Relaxed structures: TaWMo2P4

The amount of S in TaWMo2P4 was varied, by putting it in place of one P atom (next to 3 Mo, 1 Ta and 2 W) in cells of 24, 16 and 8 atoms. In each cell the atoms and the lattice relaxed.

S substituting for P (next to 3 Mo, 1 Ta and 2 W) in TaWMo2P4 (Amm2), 8.33% S, relaxed in r2SCAN (VASP):
24
Lattice="-3.2519 6.4323 -0.0024 3.2525 3.2143 5.6482 3.2522 3.2183 -5.6503" pbc="T T T"
W 0.005 9.654 -5.634
Ta 1.625 3.215 -2.84
Mo 1.623 6.43 -2.831
Ta 1.629 9.648 -2.84
P -0.002 4.851 -1.869
P 3.25 4.855 -1.876
P 0.004 8.014 -1.864
P 3.251 8.007 -1.867
Mo 0.002 3.214 -0.003
Mo 3.252 3.219 0.002
W -0.001 6.432 0.014
W 3.248 6.435 0.015
Mo 3.251 9.651 0.001
P 1.629 1.617 0.921
P -1.618 4.81 0.926
P 1.618 4.813 0.924
S 4.88 4.838 0.928
P 1.624 8.046 0.923
P 4.877 8.053 0.918
Mo 1.626 3.213 2.814
Ta 1.625 6.427 2.812
Mo 1.631 9.645 2.818
P 3.251 4.786 3.783
P 0.006 8.073 3.774

S substituting for P (next to 3 Mo, 1 Ta and 2 W) in TaWMo2P4 (Amm2), 8.33% S, relaxed in PBEsol (VASP):
24
Lattice="-3.2248 6.4205 -0.0023 3.2252 3.2085 5.6005 3.2249 3.2123 -5.6026" pbc="T T T"
W 0.002 9.632 -5.584
Ta 1.611 3.205 -2.82
Mo 1.61 6.418 -2.806
Ta 1.615 9.631 -2.814
P -0.003 4.843 -1.856
P 3.222 4.845 -1.862
P 3.223 7.992 -1.851
P 0.005 8 -1.848
Mo 0.002 3.208 -0.007
Mo 3.23 3.217 0.002
W -0.001 6.42 0.013
W 3.224 6.419 0.017
Mo 3.219 9.637 0
P 1.615 1.62 0.915
P -1.604 4.797 0.92
P 1.604 4.798 0.918
S 4.839 4.821 0.921
P 1.612 8.034 0.917
P 4.835 8.046 0.912
Mo 1.611 3.207 2.792
Ta 1.612 6.415 2.79
Mo 1.618 9.631 2.789
P 0.006 8.059 3.74
P 3.223 4.777 3.751

S substituting for P (next to 3 Mo, 1 Ta and 2 W) in TaWMo2P4 (Amm2), 12.5% S, relaxed in r2SCAN (VASP):
16
Lattice="0 6.4284 -0.0044 6.5062 0 0 -3.2531 -3.2104 -5.649" pbc="T T T"
Mo 0.001 0.006 -5.649
Mo 3.252 0.006 -5.649
W -0.005 3.221 -5.641
W 3.258 3.221 -5.641
P -1.627 -1.594 -4.728
P 1.627 -1.597 -4.723
P -1.627 1.598 -4.721
S 1.627 1.624 -4.72
Mo -1.627 -0.001 -2.836
Mo 1.627 -0.004 -2.826
Ta -1.627 3.213 -2.84
Ta 1.627 3.21 -2.84
P -0.003 1.577 -1.863
P 3.257 1.577 -1.863
P 0.001 4.85 -1.877
P 3.252 4.85 -1.877

S substituting for P (next to 3 Mo, 1 Ta and 2 W) in TaWMo2P4 (Amm2), 12.5% S, relaxed in PBEsol (VASP):
16
Lattice="0 6.418 -0.0041 6.4518 0 0 -3.2259 -3.2055 -5.5985" pbc="T T T"
Mo 0.007 0.009 -5.599
Mo 3.219 0.009 -5.599
W -0.002 3.212 -5.589
W 3.228 3.212 -5.589
P -1.613 -1.585 -4.686
P 1.613 -1.59 -4.679
P -1.613 1.589 -4.677
S 1.613 1.613 -4.676
Mo -1.613 -0.001 -2.809
Mo 1.613 -0.001 -2.805
Ta -1.613 3.208 -2.813
Ta 1.613 3.202 -2.816
P 0.002 4.842 -1.864
P 3.224 4.842 -1.864
P -0.004 1.574 -1.846
P 3.23 1.574 -1.846

S substituting for P (next to 3 Mo, 1 Ta and 2 W) in TaWMo2P4 (Amm2), 25% S, relaxed in r2SCAN (VASP):
8
Lattice="3.2509 0 0 0 6.4276 -0.0092 0 -3.2218 5.6584" pbc="T T T"
W 0 0.009 0.005
P 1.625 1.612 0.92
S 1.625 4.827 0.933
Ta 1.625 -0.012 2.817
Mo 1.625 3.201 2.821
P 0 -1.642 3.798
P 0 1.625 3.771
Mo 0 -0.007 5.651

S substituting for P (next to 3 Mo, 1 Ta and 2 W) in TaWMo2P4 (Amm2), 25% S, relaxed in PBEsol (VASP):
8
Lattice="3.2243 0 0 0 6.4101 -0.0084 0 -3.2123 5.6089" pbc="T T T"
W 0 0 0.009
Mo 0 3.215 -0.004
P 1.612 1.613 0.913
S 1.612 4.806 0.928
Ta 1.612 -0.015 2.79
Mo 1.612 3.197 2.793
P 0 1.622 3.733
P 0 -1.638 3.768
